Relaxed structures: Ga2TeSe

Sheets with different numbers of layers were taken from layered Ga2TeSe, stacked as in the bulk. Each sheet stands free in vacuum, and its atoms and in-plane lattice relaxed.

A sheet of Ga2TeSe (Cm), 1 layer, relaxed in PBE+D3(BJ) (GPAW):
12
Lattice="11.5651 -0.02 0 -0.6672 3.8913 0 0 0 18.3855" pbc="T T F"
Te 4.899 2.843 6.468
Te 1.62 0.278 7.352
Se 8.616 1.477 7.643
Ga 4.19 0.718 7.912
Ga 6.849 3.177 8.233
Ga 0.751 2.132 9.063
Ga 10 1.715 9.727
Ga 4.192 0.719 10.364
Ga 6.725 3.156 10.67
Te 2.317 2.4 11.232
Se 9.111 3.565 11.205
Se 6.118 1.049 11.893

A sheet of Ga2TeSe (Cm), 2 layers, relaxed in PBE+D3(BJ) (GPAW):
24
Lattice="11.609 -0.0149 0 -0.668 3.896 0 0 0 25.5678" pbc="T T F"
Te 4.925 2.85 6.424
Te 1.605 0.275 7.332
Se 8.622 1.478 7.653
Ga 4.192 0.719 7.847
Ga 6.847 3.179 8.232
Ga 0.739 2.132 9.047
Ga 10.024 1.719 9.725
Ga 4.229 0.725 10.292
Ga 6.715 3.157 10.672
Te 2.367 2.411 11.16
Se 9.107 3.567 11.198
Se 6.097 1.045 11.88
Te 0.808 0.139 13.721
Te 8.514 1.46 14.58
Se 3.916 2.677 14.807
Ga 11.068 1.898 15.167
Ga 2.818 0.483 15.408
Ga 7.627 3.313 16.28
Ga 5.298 2.914 16.903
Ga 11.06 1.896 17.611
Ga 2.687 0.461 17.845
Se 5.075 0.87 18.378
Te 9.176 3.579 18.466
Se 1.42 2.249 19.08
